Relaxed structures: TiSSe

In a sheet of TiSSe, one Se atom in 12 was replaced by P, Cl or Bi. All runs used one cell of 36 atoms, in which the atoms and the in-plane lattice relaxed.

P substituting for Se in a sheet of TiSSe, 1 in 12, relaxed in PBE:
36
Lattice="0 12.0119 0 -10.4026 -6.006 0 0 0 15.9825" pbc="T T F"
S -8.669 -2.974 6.488
S -5.208 -3.007 6.515
S -6.935 0.005 6.522
S -3.472 -0.003 6.522
S -0.025 -0.014 6.488
S -8.669 3.01 6.515
S -5.196 3.001 6.522
S -1.727 2.999 6.515
S -6.91 5.992 6.488
S -3.463 6.003 6.522
S 0 6.011 6.522
S -1.739 9.007 6.522
Ti -10.342 -4.039 7.862
Ti -6.996 -4.039 7.862
Ti -8.669 -1.004 7.854
Ti -5.214 -1.017 7.853
Ti -1.731 -1 7.854
Ti -10.395 2.021 7.853
Ti -6.942 2.021 7.853
Ti -3.448 1.999 7.853
Ti -5.204 5.006 7.854
Ti -1.721 4.989 7.853
Ti -8.669 5.075 7.862
Ti -3.488 8.005 7.853
P -8.669 -5.005 9.348
Se -10.389 -2.012 9.491
Se -6.949 -2.012 9.491
Se -3.476 -2.007 9.487
Se -8.669 1.01 9.487
Se -5.201 1.001 9.481
Se -1.719 0.994 9.491
Se -10.401 4.021 9.491
Se -6.936 4.021 9.491
Se -3.459 3.999 9.487
Se -5.217 7 9.491
Se -1.734 7.007 9.481

Cl substituting for Se in a sheet of TiSSe, 1 in 12, relaxed in PBE:
36
Lattice="0 12.0448 0 -10.4311 -6.0224 0 0 0 15.9825" pbc="T T F"
S -10.414 -6.013 6.535
S -8.693 -3.031 6.535
S -5.197 -3 6.494
S -6.949 -0.006 6.517
S -3.474 0.007 6.517
S -8.693 2.99 6.494
S -5.223 3.01 6.517
S -1.757 3.022 6.494
S -6.971 6.032 6.535
S -3.48 6.03 6.517
S -0.005 6.016 6.517
S -1.731 9.033 6.517
Ti -6.851 -3.955 7.832
Ti -0.103 2.067 7.832
Ti -8.693 4.899 7.832
Ti -8.693 -1.041 7.854
Ti -5.174 -0.977 7.871
Ti -1.706 -0.985 7.854
Ti -6.951 1.958 7.871
Ti -3.521 2.03 7.871
Ti -5.248 5.037 7.854
Ti -1.78 5.046 7.871
Ti -0.003 7.981 7.871
Ti -3.433 8.052 7.871
Cl -8.693 -5.019 9.31
Se -6.939 -2.023 9.477
Se -3.454 -1.994 9.49
Se -8.693 0.978 9.49
Se -5.216 1.004 9.504
Se -1.733 1.024 9.477
Se -10.41 4.01 9.477
Se -6.975 4.01 9.477
Se -3.5 4.028 9.49
Se -0.015 4 9.477
Se -5.221 7.047 9.477
Se -1.739 7.026 9.504

Bi substituting for Se in a sheet of TiSSe, 1 in 12, relaxed in PBE:
36
Lattice="0 11.9744 0 -10.3701 -5.9872 0 0 0 15.9825" pbc="T T F"
S -8.642 -2.979 6.427
S -5.097 -2.943 6.446
S -0.012 -0.007 6.427
S -8.642 2.892 6.446
S -1.817 3.045 6.446
S -6.901 5.98 6.427
S -6.893 0.005 6.537
S -3.471 0.015 6.537
S -5.191 2.974 6.537
S -3.442 6.002 6.537
S -0.02 5.992 6.537
S -1.723 8.961 6.537
Ti -6.805 -3.929 7.631
Ti -0.108 2.058 7.631
Ti -8.642 4.864 7.631
Ti -8.642 -0.989 7.845
Ti -1.736 -1.003 7.845
Ti -5.177 4.985 7.845
Ti -5.149 -0.975 7.915
Ti -6.911 1.953 7.915
Ti -3.495 2.015 7.915
Ti -1.764 5.013 7.915
Ti -0.002 7.94 7.915
Ti -3.419 8.002 7.915
Se -10.306 -2.122 9.463
Se -6.978 -2.122 9.463
Se -3.429 -1.98 9.522
Se -8.642 0.966 9.522
Se -1.587 1.005 9.463
Se -3.484 4.007 9.522
Se -10.293 4.11 9.463
Se -6.991 4.11 9.463
Se -5.327 6.993 9.463
Se -5.185 0.998 9.564
Se -1.728 6.985 9.564
Bi -8.642 -4.989 9.891
